Computed properties of GaAl2AsSb2 (I-4m2)

The starting structure is that of AlSb (F-43m), with 1/3 of the Sb replaced by As and 1/3 of the Al replaced by Ga in one ordered arrangement.

Method
We optimised the atoms and lattice with plane-wave PBEsol in VASP, keeping the symmetry. We then ran the hybrid HSE06 (VASP) on the result. For comparison we relaxed it with the machine-learned potential PET-OMAD-S+D3(BJ).

Computing times, on virtual CPUs of a shared server
Method | k-points | One run
PBEsol (VASP) | 6×6×6 | 59 s on 1 CPU
TPSS (VASP) | 6×6×6 | 1.7 min on 1 CPU
HSE06 (VASP) | 3×3×3 | 2.6 min on 1 CPU
PET-OMAD-S+D3(BJ) | n/a | under 1 s on 1 CPU
One run is the wall time to compute the 6-atom cell from scratch, at fixed geometry with those k-points, plus any analysis of its bands, orbitals and charges, which differs between methods.

For the thermal conductivity, force constants were fitted to randomly displaced supercells, with k-meshes of their own, for the phonons' Boltzmann equation with three-phonon, four-phonon and isotope scattering. The crystal is perfect, ordered and at its 0 K volume, and conduction by electrons is left out. With PBEsol, half of 51 measured crystals came within a fifth and nine in ten within a factor of 1.7, not counting the softest and most anharmonic, for which no value is given. A random alloy can conduct several times less than an ordered one. A learned potential lacks long-range dipole forces, and is typically 10 to 25% from DFT.

Structure
The crystal is tetragonal (I-4m2). Its primitive cell in fractional coordinates:
a, b, c = 4.245, 4.245, 9.428 Å; α, β, γ = 103.01°, 76.99°, 90°
Al 0.6747 0.3253 0.6506
Al 0.3253 0.6747 0.3494
Ga 0 0 0
As 0.75 0.75 0.5
Sb 0.0866 0.4134 0.8269
Sb 0.4134 0.0866 0.1731

Properties
Method | Band gap (eV) | Formation energy (eV/atom) | Volume per atom (Å³) | Mean lattice thermal conductivity at 300 K (W/(m K))
PBEsol | 0.36 | −0.192 | 26.84 | 20.5
HSE06 | 1.18 | n/a | n/a | n/a
PET-OMAD-S+D3(BJ) | n/a | −0.128 | 25.88 | 20.8

In PBEsol the gap is direct; the valence edge is mainly Sb p.

Stability
At 0 K, PBEsol finds no imaginary vibration at the zone centre.